Relaxed structures: Cu2CoSnSe4

In Cu2CoSnSe4, one Cu atom in 8 was replaced by Zn, Hg or Pb. All runs used one cell of 32 atoms, in which the atoms and the lattice relaxed.

Cu2CoSnSe4 (I-42m), spin-polarized, relaxed in PBEsol:
{"group": "I-42m", "cell": {"a": 5.616, "c": 11.034}, "sites": [["Co", "2a", 0, 0, 0], ["Cu", "4d", 0, 0.5, 0.25], ["Se", "8i", 0.2264, 0.2264, 0.1332], ["Sn", "2b", 0, 0, 0.5]]}

Zn substituting for Cu in Cu2CoSnSe4 (I-42m), 1 in 8, spin-polarized, relaxed in r2SCAN:
{"group": "I-4", "cell": {"a": 8.038, "c": 22.638}, "sites": [["Co", "8g", 0.2463, 0.2485, 0.8754], ["Cu", "2a", 0, 0, 0], ["Cu", "2b", 0, 0, 0.5], ["Cu", "2d", 0, 0.5, 0.75], ["Cu", "4e", 0, 0, 0.2479], ["Cu", "4f", 0, 0.5, 0.5011], ["Se", "8g", 0.0159, 0.2448, 0.3099], ["Se", "8g", 0.0168, 0.2512, 0.8084], ["Se", "8g", 0.0178, 0.751, 0.5585], ["Se", "8g", 0.0182, 0.7493, 0.0576], ["Sn", "8g", 0.2457, 0.7509, 0.8767], ["Zn", "2c", 0, 0.5, 0.25]]}

Zn substituting for Cu in Cu2CoSnSe4 (I-42m), 1 in 8, spin-polarized, relaxed in PBEsol:
{"group": "I-4", "cell": {"a": 7.96, "c": 22.193}, "sites": [["Co", "8g", 0.2474, 0.2507, 0.6253], ["Cu", "2b", 0, 0, 0.5], ["Cu", "2c", 0, 0.5, 0.25], ["Cu", "2d", 0, 0.5, 0.75], ["Cu", "4e", 0, 0, 0.2505], ["Cu", "4f", 0, 0.5, 0.5022], ["Se", "8g", 0.0222, 0.2568, 0.0605], ["Se", "8g", 0.0239, 0.2487, 0.5586], ["Se", "8g", 0.0264, 0.7496, 0.3081], ["Se", "8g", 0.0267, 0.7503, 0.8077], ["Sn", "8g", 0.2456, 0.7497, 0.6272], ["Zn", "2a", 0, 0, 0]]}

Zn substituting for Cu in Cu2CoSnSe4 (I-42m), 1 in 8, spin-polarized, relaxed in r2SCAN+rVV10:
{"group": "I-4", "cell": {"a": 8.0, "c": 22.512}, "sites": [["Co", "8g", 0.2462, 0.2483, 0.8753], ["Cu", "2a", 0, 0, 0], ["Cu", "2b", 0, 0, 0.5], ["Cu", "2d", 0, 0.5, 0.75], ["Cu", "4e", 0, 0, 0.248], ["Cu", "4f", 0, 0.5, 0.5012], ["Se", "8g", 0.0162, 0.2447, 0.3099], ["Se", "8g", 0.017, 0.2512, 0.8083], ["Se", "8g", 0.0183, 0.7512, 0.5584], ["Se", "8g", 0.0187, 0.7492, 0.0574], ["Sn", "8g", 0.2458, 0.751, 0.8768], ["Zn", "2c", 0, 0.5, 0.25]]}

Hg substituting for Cu in Cu2CoSnSe4 (I-42m), 1 in 8, spin-polarized, relaxed in r2SCAN:
32
Lattice="-5.7129 -5.713 0 -5.7114 5.7115 0 5.7121 0.0007 -11.3838" pbc="T T T"
Se -1.203 -4.262 -10.011
Se 1.202 -1.451 -10.011
Se -4.365 -1.325 -9.876
Se -1.348 1.324 -9.876
Cu 0 2.856 -8.624
Cu 0 -2.856 -8.452
Cu -2.856 0 -8.538
Hg 2.856 0 -8.537
Se -1.532 -1.509 -7.199
Se -4.181 1.508 -7.199
Se 1.406 1.655 -7.064
Se -1.405 4.057 -7.064
Co -2.82 -2.808 -5.645
Sn -5.668 0.017 -5.625
Sn -0.044 -0.018 -5.625
Co -2.892 2.807 -5.645
Se -7.234 1.532 -4.169
Se -4.19 4.179 -4.169
Se -4.171 -1.517 -4.129
Se -1.541 1.516 -4.129
Cu -8.568 -0.001 -2.881
Cu -5.713 -2.857 -2.846
Cu -2.856 0 -2.811
Cu -5.712 2.855 -2.846
Se -4.373 -4.399 -1.562
Se -7.052 -1.315 -1.562
Se -1.323 -1.334 -1.522
Se -4.389 1.334 -1.522
Sn -8.549 2.811 -0.068
Sn -2.874 2.9 -0.068
Co -5.76 0.035 -0.047
Co -5.663 5.675 -0.047

Hg substituting for Cu in Cu2CoSnSe4 (I-42m), 1 in 8, spin-polarized, relaxed in PBEsol:
{"group": "I-4", "cell": {"a": 7.999, "c": 22.308}, "sites": [["Co", "8g", 0.2419, 0.2528, 0.8769], ["Cu", "2a", 0, 0, 0], ["Cu", "2b", 0, 0, 0.5], ["Cu", "2d", 0, 0.5, 0.75], ["Cu", "4e", 0, 0, 0.2462], ["Cu", "4f", 0, 0.5, 0.0021], ["Hg", "2c", 0, 0.5, 0.25], ["Se", "8g", 0.0223, 0.2521, 0.8088], ["Se", "8g", 0.0258, 0.7473, 0.556], ["Se", "8g", 0.0262, 0.2264, 0.3153], ["Se", "8g", 0.0271, 0.7514, 0.0581], ["Sn", "8g", 0.2456, 0.7483, 0.8784]]}

Hg substituting for Cu in Cu2CoSnSe4 (I-42m), 1 in 8, spin-polarized, relaxed in r2SCAN+rVV10:
{"group": "I-4", "cell": {"a": 8.037, "c": 22.639}, "sites": [["Co", "8g", 0.2421, 0.2509, 0.877], ["Cu", "2a", 0, 0, 0], ["Cu", "2b", 0, 0, 0.5], ["Cu", "2d", 0, 0.5, 0.75], ["Cu", "4e", 0, 0, 0.2462], ["Cu", "4f", 0, 0.5, 0.0016], ["Hg", "2c", 0, 0.5, 0.25], ["Se", "8g", 0.0162, 0.2521, 0.8086], ["Se", "8g", 0.0177, 0.751, 0.058], ["Se", "8g", 0.0182, 0.7478, 0.5563], ["Se", "8g", 0.0182, 0.2281, 0.3148], ["Sn", "8g", 0.2445, 0.7478, 0.878]]}

Pb substituting for Cu in Cu2CoSnSe4 (I-42m), 1 in 8, spin-polarized, relaxed in r2SCAN:
{"group": "I-4", "cell": {"a": 8.107, "c": 23.038}, "sites": [["Co", "8g", 0.2414, 0.2545, 0.6209], ["Cu", "2a", 0, 0, 0], ["Cu", "2b", 0, 0, 0.5], ["Cu", "2d", 0, 0.5, 0.75], ["Cu", "4e", 0, 0, 0.2546], ["Cu", "4f", 0, 0.5, 0.0051], ["Pb", "2c", 0, 0.5, 0.25], ["Se", "8g", 0.0151, 0.2132, 0.1789], ["Se", "8g", 0.0168, 0.7535, 0.441], ["Se", "8g", 0.0178, 0.2526, 0.6909], ["Se", "8g", 0.0194, 0.7437, 0.9466], ["Sn", "8g", 0.2382, 0.743, 0.6198]]}

Pb substituting for Cu in Cu2CoSnSe4 (I-42m), 1 in 8, spin-polarized, relaxed in PBEsol:
32
Lattice="-5.6844 -5.6829 0 -5.6866 5.6851 0 5.6855 -0.0011 -11.1932" pbc="T T T"
Se -1.071 -4.174 -9.965
Se 1.072 -1.51 -9.965
Se -4.393 -1.248 -9.718
Se -1.292 1.25 -9.718
Cu -0.001 2.842 -8.529
Cu -2.843 0.001 -8.395
Pb 2.843 -0.001 -8.394
Cu 0.001 -2.842 -8.261
Se -1.594 -1.551 -7.072
Se -4.092 1.552 -7.072
Se 1.33 1.769 -6.825
Se -1.331 3.915 -6.825
Co -2.828 -2.786 -5.53
Sn -5.584 0.049 -5.462
Sn -0.102 -0.048 -5.462
Co -2.857 2.787 -5.53
Se -7.257 1.597 -4.106
Se -4.115 4.089 -4.106
Se -4.072 -1.56 -4.014
Se -1.613 1.561 -4.014
Cu -8.528 0.002 -2.878
Cu -5.685 -2.841 -2.798
Cu -5.686 2.843 -2.799
Cu -2.843 0.001 -2.718
Se -4.403 -4.454 -1.583
Se -6.967 -1.228 -1.583
Se -1.247 -1.271 -1.492
Se -4.439 1.273 -1.492
Co -11.315 -0.014 -0.067
Co -5.741 0.017 -0.067
Sn -8.482 2.743 -0.134
Sn -2.89 2.943 -0.134

Pb substituting for Cu in Cu2CoSnSe4 (I-42m), 1 in 8, spin-polarized, relaxed in r2SCAN+rVV10:
32
Lattice="-5.7025 -5.7007 0 -5.7083 5.7065 0 5.7054 -0.0029 -11.4472" pbc="T T T"
Se -1.123 -4.155 -10.212
Se 1.126 -1.549 -10.212
Se -4.368 -1.303 -9.933
Se -1.338 1.306 -9.933
Cu -0.001 2.852 -8.694
Cu -2.853 0.001 -8.586
Pb 2.853 -0.001 -8.584
Cu 0.001 -2.852 -8.476
Se -1.547 -1.515 -7.239
Se -4.158 1.518 -7.239
Se 1.298 1.724 -6.959
Se -1.301 3.98 -6.959
Co -2.829 -2.775 -5.632
Sn -5.594 0.033 -5.603
Sn -0.112 -0.03 -5.603
Co -2.877 2.778 -5.632
Se -7.211 1.55 -4.213
Se -4.202 4.159 -4.213
Se -4.126 -1.503 -4.081
Se -1.579 1.505 -4.081
Cu -8.558 0.004 -2.986
Cu -5.704 -2.849 -2.861
Cu -5.707 2.855 -2.863
Cu -2.853 0.001 -2.737
Se -4.354 -4.426 -1.643
Se -7.054 -1.272 -1.643
Se -1.307 -1.349 -1.513
Se -4.398 1.352 -1.513
Sn -8.585 -2.738 -0.117
Co -11.335 -0.02 -0.092
Co -5.781 0.028 -0.092
Sn -8.531 2.747 -0.117
